Computed properties of TiVS4 (I41md)

TiVS4 was built from TiO2 (P42/mnm) by replacing O by S, then replacing 50% of the Ti by V in an ordered pattern.

How was it computed?
The geometry is from r2SCAN (our DFT code, 500 eV cutoff) under symmetry constraints. Single-point runs followed with the hybrid HSE06 (our DFT code). Values from PBEsol (our DFT code) and the machine-learned potential MACE-MPA-0 follow a separate relaxation.

Computing times, on virtual CPUs of a shared AMD EPYC server
Method | k-points | One run
r2SCAN (our DFT code) | 6×6×6 | 98 s on 1 CPU
r2SCAN (GPAW) | 6×6×6 | not given
PBEsol (our DFT code) | 6×6×6 | 49 s on 1 CPU
MS-PBEl (VASP) | 6×6×6 | not given
r2SCAN (our DFT code, second run) | 6×6×6 | 35 s on 1 CPU
HSE06 (our DFT code) | 6×6×6 | 4.6 min on 8 CPUs
MACE-MPA-0 | n/a | under 1 s on 1 CPU
PBEsol+DMFT (w2dynamics) | 6×6×6 | not given
One run is the wall time to compute the 12-atom cell from scratch, at fixed geometry with those k-points, plus any analysis of its bands, orbitals and charges, which differs between methods. DMFT's k-points and times are for primitive cells, which can have fewer atoms, and one run covers its bands and all the iterations of its loop.

The formation energy's elemental references include the S8 molecule. HSE06 tends to make a metal's bands too wide and its moments too large, so a GGA is often nearer to measurement. The density of states is a broadened average over interpolated bands, and can be 20% or more from the value at the Fermi level itself.

Where are the atoms?
data_TiVS4
_symmetry_space_group_name_H-M 'I41md'
_symmetry_Int_Tables_number 109
_cell_length_a 8.184
_cell_length_b 8.184
_cell_length_c 6.618
_cell_angle_alpha 90
_cell_angle_beta 90
_cell_angle_gamma 90
loop_
_atom_site_label
_atom_site_fract_x
_atom_site_fract_y
_atom_site_fract_z
S1 0.2992 0 0.7419
S2 0.3003 0 0.2566
V1 0 0 0.7536
Ti1 0 0 0.2493

What does the calculation predict?
Property | r2SCAN | HSE06 | PBEsol | MACE-MPA-0
Formation energy (eV/atom) | −1.133 | n/a | −1.036 | −0.928
Volume per atom (Å³) | 18.47 | n/a | 17.77 | 18.41
Density of states within 0.4 eV of E_F (states/eV per atom) | 0.60 | 0.43 | 0.57 | n/a

It has no band gap in r2SCAN. It has none in HSE06 either. Dynamical mean-field theory (PBEsol+DMFT in w2dynamics; U = 3.7 eV and J = 0.57 eV on Ti d; U = 4.9 eV and J = 0.64 eV on V d; a static U of 3 eV on S p) describes the paramagnet at 600 K. Such results depend on U and J, and some true Mott insulators stay metals. The paramagnet is a Fermi liquid. It has a mass enhancement of 1.4 and no large unscreened d moment.

What is known of its stability?
At 0 K, PBEsol finds it unstable against strain.